Sr2Ag (Pnnm)

Sr2Ag was derived from Sr2Au (Pnnm) by replacing Au by Ag.

Method
The geometry is from r2SCAN (our DFT code, 500 eV cutoff) under symmetry constraints. Values from the hybrid HSE06 (our DFT code), PBEsol (our DFT code) and the machine-learned potential MACE-MPA-0 follow a separate relaxation.

Computing times, on virtual CPUs of a shared AMD EPYC server
Method | k-points | One run
r2SCAN (our DFT code) | 5×5×8 | 61 s on 1 CPU
r2SCAN (VASP) | 5×5×8 | not given
PBEsol (our DFT code) | 5×5×8 | 35 s on 1 CPU
r2SCAN+D3(BJ) (VASP) | 5×5×8 | not given
MS-PBEl (VASP) | 5×5×8 | not given
HSE06 (our DFT code) | 4×4×7 | 57 s on 4 CPUs
HISS (our DFT code) | 4×4×7 | 54 s on 4 CPUs
MACE-MPA-0 | n/a | under 1 s on 1 CPU
One run is the wall time to compute the 6-atom cell from scratch, at fixed geometry with those k-points, plus any analysis of its bands, orbitals and charges, which differs between methods.

HSE06 tends to make a metal's bands too wide and its moments too large, so a GGA is often nearer to measurement. The density of states is a broadened average over interpolated bands, and can be 20% or more from the value at the Fermi level itself.

Structure
{"space_group": "Pnnm (No. 58)", "abc_angstrom": [7.411, 7.788, 4.537], "angles": [90, 90, 90], "sites": [["Sr", "4g", 0.2546, 0.3327, 0], ["Ag", "2a", 0, 0, 0]]}

Stability
At 0 K, r2SCAN finds no imaginary vibration at the zone centre, though local-orbital vdW-DF-C09 in the program SIESTA finds almost no stiffness against one strain.

Properties
Property | r2SCAN | HSE06 | PBEsol | MACE-MPA-0
Formation energy (eV/atom) | −0.148 | −0.127 | −0.124 | −0.167
Volume per atom (Å³) | 43.64 | 45.00 | 41.51 | 44.24
Bulk modulus (GPa) | n/a | 17 | 19 | 15
Density of states at E_F (states/eV per atom) | 0.69 | 0.64 | 0.68 | n/a
Shear modulus (GPa) | n/a | 7 | 7 | 7
Debye temperature from elasticity (K) | n/a | 136 | 135 | 131
Highest phonon at Γ (cm⁻¹) | 124 | 119 | 128 | 115

It has no band gap in r2SCAN. It has none in HSE06 or HISS either.